Relaxed structures: YAlO2S

In YAlO2S, every Al atom was replaced by Ga or In. Each began in the structure of YAlO2S, and the atoms and the lattice relaxed within its symmetry.

YAlO2S (P4mm), relaxed in LDA (GPAW):
{"group": "P4mm", "cell": {"a": 3.612, "c": 5.385}, "sites": [["Al", "1b", 0.5, 0.5, 0.348], ["O", "2c", 0, 0.5, 0.2509], ["S", "1b", 0.5, 0.5, 0.7693], ["Y", "1a", 0, 0, 0.0053]]}

YAlO2S (P4mm), relaxed in vdW-DF3-opt2 (Quantum ESPRESSO):
{"group": "P4mm", "cell": {"a": 3.659, "c": 5.475}, "sites": [["Al", "1b", 0.5, 0.5, 0.349], ["O", "2c", 0, 0.5, 0.2516], ["S", "1b", 0.5, 0.5, 0.7679], ["Y", "1a", 0, 0, 0.0043]]}

YAlO2S (P4mm), relaxed in LAK (VASP):
{"group": "P4mm", "cell": {"a": 3.665, "c": 5.529}, "sites": [["Al", "1b", 0.5, 0.5, 0.3507], ["O", "2c", 0, 0.5, 0.2529], ["S", "1b", 0.5, 0.5, 0.7627], ["Y", "1a", 0, 0, 0.0053]]}

YAlO2S (P4mm), relaxed in optB88-vdW (SIESTA):
{"group": "P4mm", "cell": {"a": 3.684, "c": 5.512}, "sites": [["Al", "1b", 0.5, 0.5, 0.351], ["O", "2c", 0, 0.5, 0.2507], ["S", "1b", 0.5, 0.5, 0.7685], ["Y", "1a", 0, 0, 0.0036]]}

YGaO2S (P4mm), relaxed in PBEsol (VASP):
{"group": "P4mm", "cell": {"a": 3.712, "c": 5.526}, "sites": [["Ga", "1b", 0.5, 0.5, 0.3649], ["O", "2c", 0, 0.5, 0.2397], ["S", "1b", 0.5, 0.5, 0.7713], ["Y", "1a", 0, 0, 0.0088]]}

YGaO2S (P4mm), relaxed in LDA (GPAW):
{"group": "P4mm", "cell": {"a": 3.694, "c": 5.495}, "sites": [["Ga", "1b", 0.5, 0.5, 0.3662], ["O", "2c", 0, 0.5, 0.2368], ["S", "1b", 0.5, 0.5, 0.7741], ["Y", "1a", 0, 0, 0.0105]]}

YGaO2S (P4mm), relaxed in vdW-DF3-opt2 (Quantum ESPRESSO):
{"group": "P4mm", "cell": {"a": 3.728, "c": 5.565}, "sites": [["Ga", "1b", 0.5, 0.5, 0.3657], ["O", "2c", 0, 0.5, 0.2397], ["S", "1b", 0.5, 0.5, 0.7706], ["Y", "1a", 0, 0, 0.0086]]}

YGaO2S (P4mm), relaxed in optB88-vdW (SIESTA):
{"group": "P4mm", "cell": {"a": 3.763, "c": 5.632}, "sites": [["Ga", "1b", 0.5, 0.5, 0.369], ["O", "2c", 0, 0.5, 0.2365], ["S", "1b", 0.5, 0.5, 0.7729], ["Y", "1a", 0, 0, 0.0096]]}

YInO2S (P4mm), relaxed in PBEsol (VASP):
{"group": "P4mm", "cell": {"a": 3.852, "c": 5.875}, "sites": [["In", "1b", 0.5, 0.5, 0.3794], ["O", "2c", 0, 0.5, 0.2191], ["S", "1b", 0.5, 0.5, 0.7889], ["Y", "1a", 0, 0, 0.0178]]}

YInO2S (P4mm), relaxed in LDA (GPAW):
{"group": "P4mm", "cell": {"a": 3.805, "c": 5.812}, "sites": [["In", "1b", 0.5, 0.5, 0.3793], ["O", "2c", 0, 0.5, 0.2192], ["S", "1b", 0.5, 0.5, 0.7897], ["Y", "1a", 0, 0, 0.0169]]}

YInO2S (P4mm), relaxed in vdW-DF3-opt2 (Quantum ESPRESSO):
{"group": "P4mm", "cell": {"a": 3.867, "c": 5.918}, "sites": [["In", "1b", 0.5, 0.5, 0.3797], ["O", "2c", 0, 0.5, 0.2195], ["S", "1b", 0.5, 0.5, 0.7885], ["Y", "1a", 0, 0, 0.0173]]}

YInO2S (P4mm), relaxed in LAK (VASP):
{"group": "P4mm", "cell": {"a": 3.903, "c": 5.985}, "sites": [["In", "1b", 0.5, 0.5, 0.3776], ["O", "2c", 0, 0.5, 0.2212], ["S", "1b", 0.5, 0.5, 0.7839], ["Y", "1a", 0, 0, 0.0205]]}

YInO2S (P4mm), relaxed in optB88-vdW (SIESTA):
{"group": "P4mm", "cell": {"a": 3.899, "c": 5.988}, "sites": [["In", "1b", 0.5, 0.5, 0.3823], ["O", "2c", 0, 0.5, 0.2167], ["S", "1b", 0.5, 0.5, 0.7904], ["Y", "1a", 0, 0, 0.0184]]}

YGaO2S (P4mm), held on the lattice of YAlO2S, relaxed in r2SCAN (VASP):
{"group": "P4mm", "cell": {"a": 3.648, "c": 5.474}, "sites": [["Ga", "1b", 0.5, 0.5, 0.3654], ["O", "2c", 0, 0.5, 0.2424], ["S", "1b", 0.5, 0.5, 0.7703], ["Y", "1a", 0, 0, 0.0039]]}

YGaO2S (P4mm), held on the lattice of YAlO2S, relaxed in PBEsol (VASP):
{"group": "P4mm", "cell": {"a": 3.642, "c": 5.429}, "sites": [["Ga", "1b", 0.5, 0.5, 0.366], ["O", "2c", 0, 0.5, 0.241], ["S", "1b", 0.5, 0.5, 0.7739], ["Y", "1a", 0, 0, 0.0024]]}

YGaO2S (P4mm), held on the lattice of YAlO2S, relaxed in LDA (GPAW):
{"group": "P4mm", "cell": {"a": 3.612, "c": 5.385}, "sites": [["Ga", "1b", 0.5, 0.5, 0.3687], ["O", "2c", 0, 0.5, 0.2374], ["S", "1b", 0.5, 0.5, 0.7779], ["Y", "1a", 0, 0, 0.003]]}

YGaO2S (P4mm), held on the lattice of YAlO2S, relaxed in vdW-DF3-opt2 (Quantum ESPRESSO):
{"group": "P4mm", "cell": {"a": 3.659, "c": 5.475}, "sites": [["Ga", "1b", 0.5, 0.5, 0.3667], ["O", "2c", 0, 0.5, 0.2411], ["S", "1b", 0.5, 0.5, 0.7729], ["Y", "1a", 0, 0, 0.0026]]}

YGaO2S (P4mm), held on the lattice of YAlO2S, relaxed in optB88-vdW (SIESTA):
{"group": "P4mm", "cell": {"a": 3.684, "c": 5.512}, "sites": [["Ga", "1b", 0.5, 0.5, 0.3699], ["O", "2c", 0, 0.5, 0.2382], ["S", "1b", 0.5, 0.5, 0.7758], ["Y", "1a", 0, 0, 0.0022]]}
